Relaxed structures from a DFT study of Pd on Ti's site in TiO2 (P42/mnm)

They can include metastable forms and reference structures, such as a clean host or a free molecule. Learned potentials proposed many of the starting structures, and made any amorphous part.

A periodic cell (O52PdTi25, charge -2, atomic moments summing to 1.9 μB), relaxed in r2SCAN:
78
Lattice="9.1927 0 -2.9531 0 4.5963 -8.8593 4.5963 9.1927 0" pbc="T T T"
Ti 11.494 11.481 -10.352
Ti 6.904 6.876 -10.335
O 10.089 8.285 -10.327
O 8.298 10.072 -10.344
O 10.088 12.893 -10.321
O 8.22 5.563 -10.164
Pd 0.002 4.596 -8.858
Ti 4.602 4.611 -8.854
Ti 9.198 4.594 -8.886
O 10.599 6.001 -8.853
O 1.48 6.064 -8.858
O 3.224 7.826 -8.856
Ti 9.19 9.196 -8.861
O 6.001 10.608 -8.858
O 10.57 10.585 -8.85
O 7.789 12.392 -8.859
O 12.377 12.389 -8.859
O 5.948 6.022 -8.832
O 7.772 7.829 -8.835
Ti 4.609 9.19 -8.848
O 5.489 3.706 -7.393
O 3.693 5.493 -7.367
O 8.286 5.508 -7.363
Ti 2.298 6.898 -7.389
Ti 6.914 6.896 -7.381
O 5.5 8.307 -7.381
O 10.095 8.287 -7.38
O 3.703 10.102 -7.371
O 8.295 10.08 -7.378
O 12.887 10.105 -7.406
Ti 6.891 11.501 -7.368
Ti 11.5 11.486 -7.399
O 0.969 3.626 -7.212
O 3.242 3.177 -5.882
O 7.766 3.23 -5.936
Ti 4.598 4.583 -5.899
Ti 9.195 4.599 -5.926
O 5.996 5.995 -5.907
O 10.584 5.985 -5.921
O 3.209 7.803 -5.891
O 7.798 7.793 -5.905
Ti 4.598 9.192 -5.886
Ti 9.202 9.206 -5.912
O 6.027 10.559 -5.876
O 10.552 10.612 -5.93
O 12.825 10.162 -4.6
Ti 2.297 2.301 -4.415
Ti 6.905 2.287 -4.443
O 0.907 3.684 -4.406
O 5.499 3.708 -4.433
O 10.09 3.687 -4.44
O 3.699 5.502 -4.432
O 8.294 5.481 -4.431
Ti 2.303 6.894 -4.429
Ti 6.881 6.894 -4.431
Ti 11.496 6.888 -4.423
O 5.507 8.281 -4.448
O 10.101 8.295 -4.444
O 8.304 10.082 -4.419
O 1.416 1.4 -2.953
O 6.005 1.396 -2.952
O 3.222 3.203 -2.961
O 7.792 3.181 -2.953
Ti 4.603 4.592 -2.951
Ti 9.184 4.596 -2.963
O 6.02 5.959 -2.976
O 10.569 5.962 -2.956
O 12.312 7.724 -2.954
O 3.195 7.788 -2.959
O 7.845 7.767 -2.979
Ti 9.189 9.176 -2.957
Ti 4.6 9.193 -2.924
O 5.573 8.225 -1.646
O 3.705 0.896 -1.49
Ti 2.299 2.307 -1.459
O 5.494 3.717 -1.468
O 3.704 5.503 -1.485
Ti 6.889 6.907 -1.477

A periodic cell (O52PdTi25), relaxed in r2SCAN:
78
Lattice="9.1927 0 -2.9531 0 4.5963 -8.8593 4.5963 9.1927 0" pbc="T T T"
O 8.29 5.506 -10.296
Ti 6.902 6.903 -10.348
O 10.109 8.298 -10.332
O 8.31 10.09 -10.337
Ti 11.499 11.499 -10.317
O 10.096 12.887 -10.331
Pd 0.011 4.594 -8.859
Ti 4.618 4.61 -8.861
Ti 9.193 4.593 -8.85
O 1.405 5.991 -8.861
O 6.005 5.993 -8.858
O 10.599 5.995 -8.854
O 3.195 7.777 -8.861
O 7.809 7.794 -8.858
Ti 4.587 9.184 -8.862
Ti 9.202 9.176 -8.855
O 5.997 10.589 -8.861
O 10.6 10.592 -8.857
O 7.797 12.392 -8.86
O 12.396 12.388 -8.85
O 5.504 3.693 -7.384
O 3.711 5.495 -7.377
O 8.3 5.498 -7.376
Ti 2.304 6.882 -7.367
Ti 6.904 6.896 -7.379
O 5.504 8.291 -7.39
O 10.105 8.293 -7.382
O 3.703 10.084 -7.384
O 8.301 10.089 -7.383
O 12.899 10.089 -7.388
Ti 6.909 11.481 -7.398
Ti 11.496 11.482 -7.371
O 0.916 3.678 -7.34
O 3.21 3.197 -5.909
O 7.81 3.195 -5.908
Ti 4.601 4.588 -5.908
Ti 9.193 4.592 -5.899
O 6.007 5.993 -5.905
O 10.6 5.996 -5.905
O 3.21 7.79 -5.906
O 7.803 7.793 -5.906
Ti 4.603 9.194 -5.913
Ti 9.203 9.198 -5.903
O 6 10.591 -5.905
O 10.6 10.589 -5.903
O 12.893 10.105 -4.471
Ti 2.303 2.308 -4.441
Ti 6.904 2.302 -4.411
O 0.91 3.697 -4.425
O 5.509 3.697 -4.43
O 10.108 3.703 -4.43
O 3.706 5.493 -4.43
O 8.306 5.494 -4.422
Ti 2.307 6.888 -4.427
Ti 6.897 6.892 -4.432
Ti 11.51 6.907 -4.448
O 5.509 8.289 -4.436
O 10.098 8.29 -4.433
O 8.305 10.093 -4.429
O 1.412 1.399 -2.961
O 6.013 1.393 -2.952
O 3.211 3.194 -2.957
O 7.813 3.196 -2.952
Ti 4.613 4.598 -2.955
Ti 9.229 4.611 -2.95
O 6.003 5.992 -2.954
O 10.614 6.009 -2.95
O 3.211 7.791 -2.958
O 7.805 7.793 -2.954
O 12.405 7.795 -2.952
Ti 4.62 9.196 -2.963
Ti 9.188 9.179 -2.956
O 3.714 0.9 -1.48
Ti 2.308 2.294 -1.493
O 5.502 3.695 -1.475
O 3.702 5.487 -1.48
Ti 6.913 6.882 -1.466
O 5.52 8.278 -1.517

A periodic cell (O52PdTi25, charge -4), relaxed in r2SCAN:
78
Lattice="9.1927 0 -2.9531 0 4.5963 -8.8593 4.5963 9.1927 0" pbc="T T T"
O 8.307 10.056 -10.353
Ti 11.511 11.478 -10.381
Ti 6.905 6.868 -10.346
O 10.086 8.27 -10.333
O 10.103 12.897 -10.327
O 8.189 5.594 -10.122
Ti 4.615 4.617 -8.859
Ti 9.215 4.595 -8.938
O 1.475 6.04 -8.864
O 10.599 5.99 -8.85
O 3.233 7.85 -8.86
Ti 9.205 9.185 -8.868
O 6.011 10.596 -8.861
O 10.564 10.582 -8.851
O 7.805 12.382 -8.861
O 12.392 12.397 -8.858
O 5.922 6.031 -8.824
O 7.764 7.847 -8.827
Ti 4.646 9.166 -8.844
O 5.494 3.708 -7.405
O 3.686 5.482 -7.371
O 8.293 5.511 -7.374
Ti 2.289 6.893 -7.423
Ti 6.948 6.884 -7.379
O 5.502 8.3 -7.38
O 10.101 8.278 -7.387
O 3.717 10.107 -7.376
O 8.31 10.066 -7.381
O 12.888 10.105 -7.414
Ti 6.901 11.487 -7.369
Ti 11.515 11.491 -7.423
O 1.013 3.59 -7.171
O 7.759 3.253 -5.962
O 10.532 10.621 -5.954
O 3.268 3.159 -5.873
Ti 4.585 4.562 -5.908
Ti 9.206 4.593 -5.939
O 6.001 5.99 -5.914
O 10.582 5.976 -5.94
O 3.22 7.803 -5.888
O 7.801 7.789 -5.912
Ti 4.591 9.19 -5.883
Ti 9.218 9.224 -5.912
O 6.042 10.529 -5.866
O 12.786 10.194 -4.658
O 10.085 3.671 -4.452
O 5.509 8.271 -4.452
O 10.117 8.298 -4.454
Ti 2.284 2.297 -4.399
Ti 6.899 2.294 -4.449
O 0.913 3.676 -4.413
O 5.492 3.713 -4.447
O 3.702 5.501 -4.44
O 8.301 5.479 -4.445
Ti 2.303 6.892 -4.434
Ti 6.854 6.899 -4.443
Ti 11.511 6.886 -4.401
O 8.307 10.071 -4.423
O 1.41 1.383 -2.969
O 5.996 1.398 -2.963
O 3.237 3.197 -2.976
O 7.79 3.184 -2.962
Ti 4.6 4.597 -2.953
Ti 9.161 4.608 -2.98
O 6.038 5.931 -2.999
O 10.568 5.93 -2.966
O 7.88 7.748 -3.001
O 12.327 7.738 -2.962
O 3.203 7.789 -2.976
Ti 9.186 9.163 -2.963
Ti 4.589 9.187 -2.885
O 5.614 8.183 -1.707
O 3.698 0.882 -1.499
O 5.496 3.721 -1.474
O 3.716 5.509 -1.494
Ti 6.902 6.909 -1.473
Ti 2.292 2.3 -1.442
Pd 4.605 9.185 -0.011

A periodic cell (O52PdTi25, charge -3, atomic moments summing to 1 μB), relaxed in r2SCAN:
78
Lattice="9.1927 0 -2.9531 0 4.5963 -8.8593 4.5963 9.1927 0" pbc="T T T"
Ti 11.492 11.477 -10.371
Ti 6.898 6.868 -10.35
O 10.082 8.276 -10.324
O 8.291 10.062 -10.342
O 10.087 12.889 -10.322
O 8.211 5.568 -10.157
Ti 4.609 4.611 -8.856
Ti 9.203 4.597 -8.904
O 1.496 6.066 -8.857
O 3.236 7.852 -8.854
Ti 9.2 9.188 -8.866
O 6.002 10.607 -8.856
O 7.793 12.389 -8.857
O 12.382 12.392 -8.852
Pd 4.596 13.784 -8.858
O 5.94 6.021 -8.83
O 10.597 5.992 -8.848
O 7.766 7.826 -8.832
Ti 4.621 9.181 -8.843
O 10.556 10.575 -8.834
O 5.49 3.705 -7.393
O 3.694 5.49 -7.368
O 8.28 5.502 -7.365
Ti 2.297 6.893 -7.408
Ti 6.929 6.897 -7.382
O 5.504 8.305 -7.376
O 10.09 8.279 -7.378
O 3.709 10.103 -7.368
O 8.291 10.071 -7.374
O 12.887 10.105 -7.404
Ti 6.899 11.499 -7.37
Ti 11.51 11.487 -7.42
O 0.974 3.619 -7.213
O 3.244 3.173 -5.879
O 7.763 3.226 -5.939
Ti 4.596 4.573 -5.9
Ti 9.201 4.6 -5.93
O 5.992 5.992 -5.907
O 10.575 5.973 -5.934
O 3.217 7.808 -5.878
O 7.798 7.788 -5.906
Ti 4.589 9.189 -5.883
Ti 9.207 9.211 -5.913
O 6.027 10.556 -5.873
O 10.547 10.607 -5.932
O 12.819 10.16 -4.597
Ti 6.904 2.286 -4.451
Ti 2.282 2.295 -4.403
O 0.905 3.677 -4.408
O 5.5 3.708 -4.438
O 10.082 3.678 -4.444
O 3.701 5.5 -4.434
O 8.287 5.476 -4.435
Ti 2.306 6.893 -4.433
Ti 6.864 6.891 -4.441
Ti 11.495 6.887 -4.41
O 5.51 8.279 -4.447
O 10.096 8.29 -4.444
O 8.301 10.076 -4.42
O 1.41 1.39 -2.959
O 5.996 1.391 -2.957
O 3.234 3.205 -2.975
O 7.788 3.174 -2.956
Ti 9.172 4.6 -2.968
O 10.555 5.93 -2.959
O 6.025 5.955 -2.981
O 12.294 7.713 -2.955
O 3.193 7.789 -2.968
O 7.849 7.759 -2.981
Ti 9.174 9.169 -2.959
Ti 4.59 4.588 -2.946
Ti 4.598 9.19 -2.908
O 5.578 8.212 -1.653
O 3.703 0.893 -1.491
O 5.5 3.718 -1.47
O 3.71 5.505 -1.489
Ti 6.886 6.902 -1.474
Ti 2.296 2.31 -1.443

A periodic cell (O52PdTi25, charge -1, atomic moments summing to 1 μB), relaxed in r2SCAN:
78
Lattice="9.1927 0 -2.9531 0 4.5963 -8.8593 4.5963 9.1927 0" pbc="T T T"
Ti 6.882 6.886 -10.357
Ti 11.483 11.48 -10.358
O 8.267 5.514 -10.269
O 10.093 8.288 -10.329
O 8.285 10.075 -10.336
O 10.081 12.879 -10.327
Ti 4.615 4.605 -8.859
Ti 9.192 4.59 -8.886
O 5.983 5.998 -8.853
O 10.599 5.994 -8.859
O 1.484 6.066 -8.859
O 3.227 7.822 -8.86
O 7.791 7.791 -8.854
Ti 9.207 9.181 -8.865
O 5.994 10.603 -8.859
O 7.79 12.394 -8.859
O 12.378 12.38 -8.858
Ti 4.6 9.186 -8.843
O 10.575 10.575 -8.84
O 5.495 3.695 -7.386
O 3.707 5.497 -7.375
O 8.285 5.49 -7.377
Ti 2.3 6.885 -7.387
Ti 6.923 6.9 -7.387
O 5.506 8.301 -7.383
O 10.09 8.283 -7.38
O 3.7 10.089 -7.372
O 8.288 10.078 -7.38
O 12.892 10.095 -7.388
Ti 6.916 11.488 -7.39
Ti 11.505 11.478 -7.399
O 0.922 3.667 -7.319
O 3.211 3.192 -5.903
O 7.786 3.195 -5.913
Ti 4.604 4.588 -5.908
Ti 9.192 4.599 -5.913
O 5.994 5.994 -5.906
O 10.58 5.979 -5.924
O 3.212 7.801 -5.887
O 7.797 7.787 -5.907
Ti 4.592 9.191 -5.894
Ti 9.203 9.199 -5.905
O 6.005 10.589 -5.897
O 10.579 10.587 -5.908
O 12.87 10.114 -4.495
Ti 2.285 2.301 -4.428
Ti 6.886 2.303 -4.436
O 0.897 3.689 -4.423
O 5.505 3.701 -4.43
O 10.092 3.69 -4.438
O 3.702 5.495 -4.433
O 8.283 5.481 -4.427
Ti 2.308 6.894 -4.431
Ti 6.872 6.893 -4.44
Ti 11.487 6.888 -4.436
O 5.506 8.291 -4.434
O 10.084 8.283 -4.436
O 8.295 10.086 -4.427
O 1.412 1.401 -2.954
O 5.999 1.388 -2.954
O 3.217 3.205 -2.968
O 7.796 3.176 -2.953
Ti 9.192 4.593 -2.965
O 6 5.99 -2.957
O 10.563 5.958 -2.954
O 12.305 7.713 -2.955
O 3.192 7.785 -2.955
O 7.806 7.783 -2.957
Ti 9.169 9.174 -2.955
Pd 13.783 9.188 -2.953
Ti 4.585 4.596 -2.944
Ti 4.611 9.196 -2.921
O 3.709 0.902 -1.484
Ti 2.309 2.313 -1.466
O 5.505 3.706 -1.475
O 3.699 5.494 -1.485
Ti 6.901 6.875 -1.468
O 5.524 8.266 -1.541

A periodic cell (O128PdTi63, charge -2, atomic moments summing to 1.9 μB), relaxed in r2SCAN:
192
Lattice="-9.1927 -9.1927 0 9.1927 -9.1927 0 0 -9.1927 11.8124" pbc="T T T"
O -1.394 -15.191 0
Ti 0 -13.794 0
O -3.196 -12.389 -0.001
O 1.4 -12.394 0
O -5.997 -10.587 0
O -1.398 -10.591 0
O 3.201 -10.593 0
Ti -4.601 -9.192 0
Ti 0 -9.193 0
Ti 4.601 -9.195 -0.001
O -3.2 -7.794 0
O 1.398 -7.795 0
O 5.997 -7.799 0
O -7.728 -7.73 0
O -5.973 -5.974 0
O -1.399 -5.992 0
O 3.196 -5.997 0
Ti -4.596 -4.597 0
Ti 0.001 -4.593 0
Ti 4.597 -4.597 0
O -3.219 -3.22 0
O 1.394 -3.196 0
O -1.464 -1.464 -0.001
Pd 0 -0.001 0
Ti -2.288 -16.099 1.475
Ti 2.295 -16.088 1.462
O -3.704 -14.681 1.481
O 0.896 -14.684 1.484
O -5.488 -12.897 1.481
O -0.901 -12.887 1.472
O 3.694 -12.887 1.481
Ti -6.903 -11.481 1.477
Ti -2.299 -11.492 1.478
Ti 2.3 -11.493 1.479
Ti 6.898 -11.489 1.461
O -3.694 -10.094 1.472
O 0.9 -10.093 1.475
O 5.49 -10.089 1.483
O -5.49 -8.297 1.484
O -0.9 -8.293 1.475
O 3.694 -8.293 1.471
Ti -2.3 -6.893 1.477
Ti 2.3 -6.895 1.48
O -3.694 -5.499 1.481
O 0.901 -5.499 1.472
O -0.896 -3.703 1.483
O -0.97 -17.415 1.642
O -8.222 -10.162 1.643
Ti 0.002 -18.384 2.92
Ti -4.595 -13.79 2.943
O -3.236 -16.964 2.977
O 1.407 -16.979 2.959
O 3.207 -15.179 2.968
O -1.421 -15.149 2.977
Ti -0.011 -13.794 2.955
Ti 4.597 -13.789 2.958
O -7.771 -12.429 2.977
O -3.194 -12.388 2.956
O 1.396 -12.39 2.951
O 5.986 -12.399 2.967
O -5.956 -10.614 2.978
O -1.398 -10.592 2.951
O 3.197 -10.589 2.951
O 7.787 -10.598 2.959
Ti -4.6 -9.203 2.955
Ti 0 -9.193 2.964
Ti 4.601 -9.182 2.954
O -3.197 -7.797 2.951
O 1.399 -7.795 2.951
O -1.396 -5.997 2.951
O 3.196 -5.998 2.957
Ti 0.011 -4.592 2.955
O 3.696 -17.49 4.429
Ti -2.296 -16.089 4.431
Ti 2.301 -16.084 4.416
O -3.7 -14.686 4.439
O 0.895 -14.69 4.428
O 5.499 -14.691 4.431
O -5.493 -12.892 4.439
O -0.894 -12.879 4.436
O 3.695 -12.887 4.431
O 8.297 -12.889 4.429
Ti -6.895 -11.49 4.432
Ti -2.296 -11.489 4.44
Ti 2.298 -11.491 4.428
Ti 6.893 -11.492 4.414
O -3.685 -10.087 4.436
O 0.902 -10.095 4.423
O 5.496 -10.088 4.428
O -0.901 -8.292 4.423
O 3.685 -8.3 4.436
Ti -2.297 -6.895 4.427
Ti 2.297 -6.898 4.441
O 0.894 -5.508 4.436
O 0.907 -19.291 4.457
O -0.906 -17.478 4.458
O -1.399 -19.784 5.905
Ti 0.001 -18.385 5.884
O -3.206 -16.984 5.912
O 1.4 -16.986 5.905
O 5.987 -16.984 5.899
O -5.995 -15.189 5.906
O -1.402 -15.18 5.913
O 3.197 -15.189 5.907
O 7.791 -15.18 5.899
Ti -4.597 -13.79 5.898
Ti 0 -13.789 5.906
Ti 4.597 -13.789 5.914
O -7.79 -12.399 5.913
O -3.197 -12.39 5.905
O 1.402 -12.399 5.899
O 5.996 -12.39 5.906
O -5.986 -10.595 5.914
O -1.399 -10.593 5.907
O 3.206 -10.596 5.9
Ti -4.596 -9.193 5.906
Ti 0 -9.194 5.928
Ti 4.597 -9.193 5.906
O 1.4 -7.795 5.907
Ti 0 -4.597 5.906
O -0.894 -22.071 7.377
Ti -2.296 -20.682 7.371
Ti 2.298 -20.684 7.385
O -3.685 -19.28 7.376
O 0.902 -19.287 7.389
O -5.496 -17.491 7.384
O -0.901 -17.484 7.389
O 3.686 -17.492 7.377
Ti -6.892 -16.087 7.398
Ti -2.298 -16.088 7.384
Ti 2.296 -16.09 7.372
Ti 6.896 -16.09 7.38
O -8.297 -14.69 7.383
O -3.694 -14.692 7.381
O 0.894 -14.7 7.376
O 5.493 -14.687 7.373
O -5.498 -12.888 7.381
O -0.895 -12.889 7.383
O 3.7 -12.893 7.373
Ti -2.3 -11.495 7.396
Ti 2.297 -11.491 7.381
O -3.695 -10.089 7.383
O 0.906 -10.101 7.354
O -0.906 -8.288 7.355
Ti 0 -18.386 8.848
O 5.956 -16.965 8.834
O -5.986 -15.18 8.845
O 7.772 -15.15 8.835
O -3.206 -12.4 8.844
O 1.422 -12.431 8.835
O 3.237 -10.615 8.835
Ti -0.01 -22.987 8.857
O -3.195 -21.581 8.855
O 1.396 -21.583 8.861
O -1.398 -19.784 8.861
O 3.197 -19.782 8.861
Ti -4.601 -18.397 8.858
Ti 4.601 -18.376 8.857
O -7.786 -16.981 8.853
O -3.197 -16.99 8.861
O 1.398 -16.987 8.861
O -1.396 -15.189 8.861
O 3.195 -15.191 8.856
Ti -4.596 -13.79 8.854
Ti 0.012 -13.786 8.857
Ti 4.596 -13.79 8.869
O -1.407 -10.601 8.853
Ti -0.001 -9.195 8.892
O 8.223 -17.417 10.169
O 0.97 -10.164 10.17
O 0.896 -23.877 10.329
O -0.901 -22.08 10.34
O 3.694 -22.08 10.331
Ti -2.299 -20.684 10.333
Ti 2.3 -20.686 10.335
O -3.694 -19.286 10.341
O 0.9 -19.286 10.337
O 5.491 -19.282 10.328
O -5.49 -17.49 10.329
O -0.9 -17.486 10.337
O 3.694 -17.485 10.34
Ti -2.3 -16.086 10.333
Ti 2.3 -16.087 10.334
Ti 6.905 -16.099 10.335
O -3.694 -14.692 10.331
O 0.901 -14.692 10.341
O 5.488 -14.682 10.331
O -0.895 -12.896 10.329
O 3.705 -12.898 10.331
Ti 2.288 -11.482 10.337
Ti -6.897 -16.09 10.352
Ti -2.295 -11.491 10.35

A periodic cell (O128PdTi63), relaxed in r2SCAN:
192
Lattice="-9.1927 -9.1927 0 9.1927 -9.1927 0 0 -9.1927 11.8124" pbc="T T T"
O -1.394 -15.19 0
Ti 0.007 -13.787 0
O -3.198 -12.391 0
O 1.4 -12.389 0
O -5.998 -10.585 0.001
O -1.398 -10.59 0.001
O 3.198 -10.592 0
Ti -4.594 -9.186 0
Ti 0 -9.192 0
Ti 4.594 -9.198 0
O -7.791 -7.791 0
O -3.197 -7.792 0
O 1.398 -7.794 0
O 5.998 -7.799 -0.001
O -6.003 -6.003 0.001
O -1.4 -5.995 0
O 3.198 -5.993 0
Ti -4.595 -4.594 0
Ti -0.006 -4.596 0
Ti 4.597 -4.596 0
O -3.189 -3.188 0
O 1.395 -3.193 0.001
O -1.401 -1.4 0
Pd 0 0.001 0
O -0.912 -17.472 1.52
Ti -2.304 -16.08 1.471
Ti 2.297 -16.091 1.491
O -3.698 -14.687 1.476
O 0.902 -14.683 1.48
O -5.495 -12.889 1.477
O -0.9 -12.889 1.475
O 3.697 -12.889 1.476
Ti -6.889 -11.495 1.472
Ti -2.298 -11.491 1.476
Ti 2.299 -11.49 1.479
Ti 6.894 -11.491 1.488
O -8.28 -10.104 1.521
O -3.697 -10.093 1.475
O 0.901 -10.092 1.476
O 5.493 -10.094 1.479
O -5.491 -8.291 1.48
O -0.9 -8.292 1.476
O 3.698 -8.291 1.475
Ti -2.298 -6.894 1.479
Ti 2.298 -6.893 1.475
O -3.696 -5.494 1.476
O 0.901 -5.495 1.475
O -0.901 -3.701 1.48
Ti -0.003 -18.387 2.964
O -3.197 -16.985 2.955
O 1.402 -16.983 2.96
O -1.399 -15.188 2.956
O 3.199 -15.187 2.957
Ti -4.597 -13.788 2.956
Ti 0 -13.789 2.953
Ti 4.596 -13.79 2.953
O -7.793 -12.389 2.957
O -3.198 -12.39 2.952
O 1.398 -12.389 2.954
O 5.994 -12.391 2.956
O -5.995 -10.591 2.957
O -1.398 -10.591 2.951
O 3.198 -10.59 2.954
O 7.792 -10.594 2.959
Ti -4.597 -9.194 2.954
Ti 0.001 -9.192 2.951
Ti 4.598 -9.19 2.953
O -3.198 -7.794 2.953
O 1.399 -7.793 2.951
O -1.397 -5.995 2.954
O 3.198 -5.994 2.952
Ti 0.002 -4.595 2.953
O 0.9 -19.285 4.438
O -0.901 -17.484 4.438
O 3.697 -17.485 4.431
Ti -2.299 -16.086 4.431
Ti 2.299 -16.086 4.436
O -3.697 -14.687 4.431
O 0.901 -14.688 4.431
O 5.497 -14.688 4.429
O -5.496 -12.888 4.431
O -0.9 -12.888 4.43
O 3.697 -12.889 4.429
O 8.293 -12.889 4.431
Ti -6.895 -11.489 4.431
Ti -2.297 -11.49 4.427
Ti 2.299 -11.49 4.43
Ti 6.894 -11.492 4.435
O -3.695 -10.092 4.43
O 0.901 -10.091 4.427
O 5.496 -10.092 4.43
O -0.899 -8.292 4.427
O 3.695 -8.292 4.43
Ti -2.298 -6.894 4.43
Ti 2.297 -6.894 4.426
O 0.9 -5.497 4.43
O -1.399 -19.784 5.909
Ti 0 -18.385 5.912
O -3.199 -16.985 5.908
O 1.398 -16.986 5.91
O -5.994 -15.186 5.904
O -1.399 -15.186 5.908
O 3.199 -15.186 5.909
Ti -4.596 -13.788 5.907
Ti 0 -13.788 5.907
Ti 4.596 -13.789 5.905
O -7.794 -12.391 5.908
O -3.199 -12.39 5.903
O 1.399 -12.391 5.905
O 5.995 -12.391 5.909
O -5.994 -10.59 5.909
O -1.398 -10.59 5.903
O 3.2 -10.591 5.906
Ti -4.596 -9.192 5.906
Ti 0.001 -9.192 5.901
Ti 4.597 -9.192 5.906
O -3.199 -7.793 5.904
O 1.399 -7.793 5.904
O -1.398 -5.993 5.905
Ti 0 -4.596 5.906
O -0.9 -22.08 7.383
Ti -2.297 -20.683 7.386
Ti 2.298 -20.683 7.383
O -3.695 -19.284 7.383
O 0.9 -19.285 7.386
O -5.496 -17.485 7.383
O -0.9 -17.485 7.386
O 3.695 -17.484 7.383
Ti -6.893 -16.084 7.377
Ti -2.298 -16.086 7.383
Ti 2.298 -16.087 7.386
Ti 6.895 -16.087 7.381
O -8.292 -14.687 7.382
O -3.697 -14.688 7.383
O 0.9 -14.689 7.383
O 5.497 -14.688 7.382
O -5.496 -12.889 7.383
O -0.9 -12.889 7.383
O 3.697 -12.889 7.382
Ti -2.299 -11.491 7.378
Ti 2.299 -11.491 7.382
O -3.697 -10.091 7.382
O 0.902 -10.093 7.375
O -0.9 -8.292 7.375
Ti 0.006 -9.189 8.848
Ti -0.002 -22.982 8.86
O -3.198 -21.583 8.861
O 1.398 -21.582 8.859
O -1.398 -19.783 8.862
O 3.198 -19.783 8.86
Ti -4.597 -18.386 8.86
Ti 0 -18.384 8.862
Ti 4.597 -18.382 8.859
O -7.791 -16.983 8.854
O -3.198 -16.986 8.86
O 1.398 -16.986 8.862
O 5.995 -16.985 8.856
O -5.994 -15.186 8.857
O -1.398 -15.187 8.86
O 3.198 -15.186 8.861
O 7.794 -15.188 8.856
Ti -4.595 -13.787 8.859
Ti 0.001 -13.787 8.86
Ti 4.597 -13.789 8.857
O -3.199 -12.39 8.856
O 1.399 -12.389 8.858
O -1.402 -10.593 8.853
O 3.197 -10.591 8.858
O 0.902 -23.876 10.333
O -0.901 -22.082 10.338
O 3.696 -22.082 10.337
Ti -2.298 -20.683 10.338
Ti 2.298 -20.682 10.334
O -3.697 -19.285 10.338
O 0.9 -19.285 10.337
O 5.492 -19.285 10.333
O -5.492 -17.483 10.334
O -0.9 -17.485 10.337
O 3.697 -17.484 10.338
O 8.281 -17.473 10.291
Ti -6.893 -16.084 10.325
Ti -2.298 -16.087 10.335
Ti 2.298 -16.086 10.337
Ti 6.89 -16.082 10.342
O -3.697 -14.687 10.337
O 0.901 -14.687 10.338
O 5.495 -14.687 10.336
O -0.902 -12.893 10.333
O 3.698 -12.889 10.336
Ti -2.295 -11.485 10.322
Ti 2.305 -11.496 10.342
O 0.912 -10.105 10.293
